Crystal record: Cu2CdSiTeS3 (Cm)

Cu2CdSiTeS3 was modelled from Cu2CdSiS4 (I-42m) by replacing 25% of the S by Te in an ordered pattern.

How was it computed?
Structure relaxed by HSE06 in a DFT program. Relaxed separately: r2SCAN and the machine-learned potential MACE-MPA-0+D3(BJ).

Computing times, on virtual CPUs of a shared Intel Xeon server
Method | k-points | One run
HSE06 | 3×3×3 | 2.8 min on 1 CPU
r2SCAN | 7×7×7 | 3.6 min on 2 CPUs
MACE-MPA-0+D3(BJ) | n/a | under 1 s on 1 CPU
One run is the wall time to compute the 8-atom cell from scratch, at fixed geometry with those k-points, plus any analysis of its bands, orbitals and charges, which differs between methods. Semilocal runs correct the energies, forces and stresses of HSE06 for a coarse k-mesh, and a single run's time leaves them out.

Spin-orbit coupling is left out of the properties listed below, though the crystal holds Te. The formation energy's elemental references include the S8 molecule. The HSE06 k-mesh is coarse, which can put its gap about 0.05 eV off.

What does the calculation predict?
Band gap (eV): HSE06 gives 1.73, r2SCAN gives 1.02
Formation energy (eV/atom): HSE06 gives −0.542, r2SCAN gives −0.516, MACE-MPA-0+D3(BJ) gives −0.430
Volume per atom (Å³): HSE06 gives 21.44, r2SCAN gives 21.10, MACE-MPA-0+D3(BJ) gives 20.82
Bulk modulus (GPa): MACE-MPA-0+D3(BJ) gives 69

In HSE06 the gap is indirect.

What is known of its stability?
At 0 K, HSE06 finds no imaginary vibration at the zone centre. Its HSE06 energy of mixing from Cu2CdSiS4 and Cu2CdSiTe4 in the I-42m structure is +34 meV/atom.

Where are the atoms?
The crystal is monoclinic (Cm). Its primitive cell in JSON:
{"lattice_angstrom": [[-2.8994, 2.8994, 5.4367], [2.7855, -2.7855, 5.316], [2.864, 2.7502, -5.3763]], "species": ["Si", "Te", "S", "S", "S", "Cu", "Cu", "Cd"], "fractional": [[0.5229, 0.4937, 0.0], [0.1422, 0.5868, 0.0], [0.416, 0.4105, 0.5674], [0.6056, 0.1554, 0.0], [0.8486, 0.8431, 0.4326], [0.2609, 0.77, 0.5519], [0.709, 0.2182, 0.4481], [0.9949, 0.0223, 0.0]]}